Computed properties of ZnCdAl2Cl8 (P1)

This crystal was built from CdAlCl4 (P-1) by replacing 50% of the Cd by Zn in an ordered pattern.

r2SCAN+D3(BJ): meta-GGA DFT (our DFT code), gave the structure
HSE06+D3(BJ): hybrid DFT (our DFT code), relaxed for itself
rVV10: plane-wave DFT (our DFT code), relaxed for itself

Computing times, on virtual CPUs of a shared AMD EPYC server
Method | k-points | One run
r2SCAN+D3(BJ) (our DFT code) | 5×5×3 | 2.4 min on 1 CPU
rVV10 (our DFT code) | 5×5×3 | 90 s on 1 CPU
r2SCAN+rVV10 (our DFT code) | 5×5×3 | 70 s on 1 CPU
DSH+SOC (our DFT code) | 3×3×2 | 8.5 min on 4 CPUs
HSE06+D3(BJ) (our DFT code) | 3×3×2 | 1.8 min on 1 CPU
One run is the wall time to compute the 12-atom cell from scratch, at fixed geometry with those k-points, plus any analysis of its bands, orbitals and charges, which differs between methods. One run of DSH+SOC (our DFT code) leaves out the run for its permittivity. Semilocal runs correct the energies, forces and stresses of HSE06+D3(BJ) (our DFT code) for a coarse k-mesh, and a single run's time leaves them out.

HSE06+D3(BJ) (our DFT code): In tests on layered crystals, this functional made a layer's own lattice about 1% too small, and put the layers about 3% too close. The HSE06+D3(BJ) k-mesh is coarse, which can put its gap about 0.05 eV off.

The crystal is triclinic (P1). Its primitive cell in POSCAR format:
ZnCdAl2Cl8
1.0
6.4045 0.0051 -0.0004
3.1868 5.5681 -0.0074
1.0462 1.9458 8.8062
Al Cl Zn Cd
2 8 1 1
Direct
0.3312 0.4118 0.2733
0.6687 0.5846 0.7377
0.0407 0.7763 0.1816
0.9662 0.2249 0.8234
0.2872 0.1566 0.1779
0.7032 0.8479 0.828
0.3338 0.3271 0.5116
0.6668 0.6701 0.4976
0.3393 0.5855 0.8225
0.6638 0.4027 0.1829
0.0024 0.0525 0.3418
0.9967 0.9602 0.6217

Band gap (eV): r2SCAN+D3(BJ) gives 3.66, HSE06+D3(BJ) gives 4.13, rVV10 gives 2.92
Formation energy (eV/atom): r2SCAN+D3(BJ) gives −1.556, HSE06+D3(BJ) gives −1.464, rVV10 gives −1.490
Volume per atom (Å³): r2SCAN+D3(BJ) gives 26.17, HSE06+D3(BJ) gives 25.86, rVV10 gives 26.12
Bulk modulus (GPa): HSE06+D3(BJ) gives 10, rVV10 gives 12

In r2SCAN+D3(BJ) the gap is indirect; the valence edge is mainly Cd s, Cl p and Zn s. The hybrid DSH+SOC in our DFT code disagrees on the band gap, giving 5.60 eV. SCAN+rVV10 in the program VASP has no result, as its relaxation didn't settle in 14 steps.

At 0 K, r2SCAN+D3(BJ) finds no imaginary vibration at the zone centre.